Crystal record: Li2Ba2ThS5 (C2/m)

The starting structure is a calculated one, made by putting other elements into a structure from the Materials Project or the Crystallography Open Database and relaxing it with the learned potential PET-OMat.

How was it computed?
The geometry is from HSE06 (VASP, 520 eV cutoff) under symmetry constraints. Single-point runs followed with OFR2 (VASP). Values from r2SCAN (VASP) and the machine-learned potential SevenNet-l3i5 follow a separate relaxation.

Computing times, on virtual CPUs of a shared AMD EPYC server
Method | k-points | One run
HSE06 (VASP) | 3×3×3 | 17 min on 16 CPUs
r2SCAN (VASP) | 7×7×7 | 6.6 min on 16 CPUs
OFR2 (VASP) | 7×7×7 | 6.1 min on 8 CPUs
HSEsol (VASP) | 4×4×4 | 20 min on 16 CPUs
SevenNet-l3i5 | n/a | under 1 s on 1 CPU
One run is the wall time to compute the 10-atom cell from scratch, at fixed geometry with those k-points, plus any analysis of its bands, orbitals and charges, which differs between methods. Semilocal runs correct the energies, forces and stresses of HSE06 (VASP) for a coarse k-mesh, and a single run's time leaves them out.

Spin-orbit coupling is left out of the properties listed below, though the crystal holds Th. The formation energy's elemental references include the S8 molecule. OFR2 is an orbital-free form of r2SCAN, made for metals, which takes the density's Laplacian in place of the kinetic energy density. OFR2 typically makes a semiconductor's gap 1.0 eV too narrow. The HSE06 k-mesh is coarse, which can put its gap about 0.1 eV off.

Where are the atoms?
Monoclinic, C2/m (No. 12), with a = 13.735 Å, b = 4.214 Å, c = 9.768 Å, β = 117.7°
Li 4i (0.5702, 0, 0.325)
S 2d (0, 1/2, 1/2), 4i (0.1554, 0, 0.304), 4i (0.3927, 0, 0.067)
Ba 4i (0.1722, 0, 0.705)
Th 2a (0, 0, 0)

Th has 6 S at 2.73 to 2.82 Å.

What does the calculation predict?
Property | HSE06 | r2SCAN | SevenNet-l3i5 | OFR2
Band gap (eV) | 2.76 | 2.27 | n/a | 2.03
Formation energy (eV/atom) | −2.051 | −2.173 | −1.877 | n/a
Volume per atom (Å³) | 25.02 | 25.15 | 25.64 | n/a
Bulk modulus (GPa) | n/a | n/a | 37 | n/a
Harmonic-mean electron mass (m_e) | n/a | 0.604 | n/a | 0.610
Harmonic-mean hole mass (m_e) | n/a | 0.76 | n/a | 0.78

In HSE06 the gap is indirect; the valence edge is mainly S p.

What is known of its stability?
At 0 K, SevenNet-l3i5 finds no imaginary vibration in a supercell of 80 atoms.